Relaxed structures: ZrTiTe4

Superlattices of ZrTiTe4 and HfTiTe4 were built with (100) interfaces. Each has n planes of Zr and then n of Hf, and n was varied. Indices refer to the conventional cell of the ordered crystal (C2/m). On the hexagonal axes of the simpler crystal in which Ti and Zr aren't told apart, (100) is of the type {0001}. Each stands free: its atoms and lattice relaxed, so the two kinds of layer share one in-plane lattice. The two pure crystals are given unstrained, in the same structure.

ZrTiTe4 (C2/m), relaxed in r2SCAN+D3(BJ) (VASP):
{"group": "C2/m", "cell": {"a": 14.854, "b": 3.88, "c": 6.743, "beta": 116.74}, "sites": [["Te", "4i", 0.1288, 0, 0.7846], ["Te", "4i", 0.1323, 0.5, 0.3084], ["Ti", "2d", 0, 0.5, 0.5], ["Zr", "2a", 0, 0, 0]]}

ZrTiTe4 (C2/m), relaxed in rev-vdW-DF2 (VASP):
{"group": "C2/m", "cell": {"a": 14.754, "b": 3.838, "c": 6.69, "beta": 116.63}, "sites": [["Te", "4i", 0.132, 0, 0.7881], ["Te", "4i", 0.1356, 0.5, 0.3113], ["Ti", "2d", 0, 0.5, 0.5], ["Zr", "2a", 0, 0, 0]]}

HfZrTi2Te8 (P2/m), 1 + 1 superlattice, relaxed in r2SCAN+D3(BJ) (VASP):
{"group": "P2/m", "cell": {"a": 6.724, "b": 3.885, "c": 13.229, "beta": 90.17}, "sites": [["Hf", "1a", 0, 0, 0], ["Te", "2m", 0.324, 0, 0.6327], ["Te", "2m", 0.3413, 0, 0.1283], ["Te", "2n", 0.1558, 0.5, 0.3709], ["Te", "2n", 0.1733, 0.5, 0.8691], ["Ti", "1c", 0, 0, 0.5], ["Ti", "1e", 0.5, 0.5, 0], ["Zr", "1h", 0.5, 0.5, 0.5]]}

HfZrTi2Te8 (P2/m), 1 + 1 superlattice, relaxed in rev-vdW-DF2 (VASP):
{"group": "P2/m", "cell": {"a": 6.685, "b": 3.846, "c": 13.137, "beta": 90.28}, "sites": [["Hf", "1a", 0, 0, 0], ["Te", "2m", 0.3244, 0, 0.6358], ["Te", "2m", 0.3416, 0, 0.1315], ["Te", "2n", 0.1561, 0.5, 0.3678], ["Te", "2n", 0.1735, 0.5, 0.8658], ["Ti", "1c", 0, 0, 0.5], ["Ti", "1e", 0.5, 0.5, 0], ["Zr", "1h", 0.5, 0.5, 0.5]]}

HfZrTi2Te8 (P21/m), 2 + 2 superlattice, relaxed in rev-vdW-DF2 (VASP):
{"group": "P2_1/m", "cell": {"a": 6.686, "b": 3.847, "c": 26.269, "beta": 90.28}, "sites": [["Hf", "2e", 0.2505, 0.25, 0.125], ["Te", "2e", 0.0741, 0.75, 0.6929], ["Te", "2e", 0.0769, 0.75, 0.1921], ["Te", "2e", 0.0913, 0.75, 0.9407], ["Te", "2e", 0.0942, 0.75, 0.4412], ["Te", "2e", 0.4064, 0.75, 0.309], ["Te", "2e", 0.408, 0.75, 0.8092], ["Te", "2e", 0.4238, 0.75, 0.0579], ["Te", "2e", 0.4252, 0.75, 0.5571], ["Ti", "2e", 0.2497, 0.25, 0.875], ["Ti", "2e", 0.2503, 0.25, 0.375], ["Zr", "2e", 0.2496, 0.25, 0.625]]}

HfTiTe4 (C2/m), relaxed in r2SCAN+D3(BJ) (VASP):
{"group": "C2/m", "cell": {"a": 14.894, "b": 3.874, "c": 6.721, "beta": 116.67}, "sites": [["Hf", "2a", 0, 0, 0], ["Te", "4i", 0.1279, 0, 0.7868], ["Te", "4i", 0.1305, 0.5, 0.3041], ["Ti", "2d", 0, 0.5, 0.5]]}

HfTiTe4 (C2/m), relaxed in rev-vdW-DF2 (VASP):
{"group": "C2/m", "cell": {"a": 14.778, "b": 3.836, "c": 6.679, "beta": 116.61}, "sites": [["Hf", "2a", 0, 0, 0], ["Te", "4i", 0.1311, 0, 0.7898], ["Te", "4i", 0.1339, 0.5, 0.3078], ["Ti", "2d", 0, 0.5, 0.5]]}
